Trigonal Ba4Sr3CaTe8 from first principles

Ba4Sr3CaTe8 was derived from BaSrTe2 (R-3m) by replacing 25% of the Sr by Ca in an ordered pattern.

VASP relaxed the cell in r2SCAN, with PBE PAW potentials (Ca_sv, Sr_sv, Te, Ba_sv_GW), a 520 eV cutoff, Gaussian smearing of 0.02 eV. That geometry also served for the hybrid HSE06 (VASP). A copy was also relaxed with PBEsol (VASP).

Computing times, on virtual CPUs of a shared Intel Xeon server
Method | k-points | One run
r2SCAN (VASP) | 3×3×3 | 4.5 min on 6 CPUs
PBEsol (VASP) | 3×3×3 | 6.8 min on 2 CPUs
r2SCAN+rVV10 (VASP) | 3×3×3 | 11 min on 2 CPUs
TM (VASP) | 3×3×3 | 49 min on 2 CPUs
HSE06 (VASP) | 2×2×2 | 3.8 min on 16 CPUs
One run is the wall time to compute the 16-atom cell from scratch, at fixed geometry with those k-points, plus any analysis of its bands, orbitals and charges, which differs between methods.

Spin-orbit coupling is left out of the properties listed below, though the crystal holds Te.

data_Ba4Sr3CaTe8
_symmetry_space_group_name_H-M 'R-3m'
_symmetry_Int_Tables_number 166
_cell_length_a 9.681
_cell_length_b 9.681
_cell_length_c 23.747
_cell_angle_alpha 90
_cell_angle_beta 90
_cell_angle_gamma 120
loop_
_atom_site_label
_atom_site_fract_x
_atom_site_fract_y
_atom_site_fract_z
Ca1 0 0 0
Sr1 0 0.5 0
Te1 0.164 0.3279 0.0778
Te2 0 0 0.2543
Ba1 0 0.5 0.5
Ba2 0 0 0.5

Ba has 6 Te at 3.48 to 3.54 Å; Sr has 6 Te at 3.37 Å; Ca has 6 Te at 3.31 Å.

Property | r2SCAN | HSE06 | PBEsol
Band gap (eV) | 1.98 | 2.33 | 1.41
Formation energy (eV/atom) | −2.051 | n/a | −1.740
Volume per atom (Å³) | 40.15 | n/a | 38.31
Harmonic-mean electron mass (m_e) | 0.374 | n/a | 0.345
Harmonic-mean hole mass (m_e) | 0.44 | n/a | 0.36

In r2SCAN the gap is direct in this ordered cell; the valence edge is mainly Te p; the conduction edge is mainly Ba d and Sr d.

At 0 K, the machine-learned potential PET-MAD-S 1.6 finds no imaginary vibration at the zone centre. Its r2SCAN energy of mixing from BaSrTe2 and BaCaTe2 in the R-3m structure is +4 meV/atom.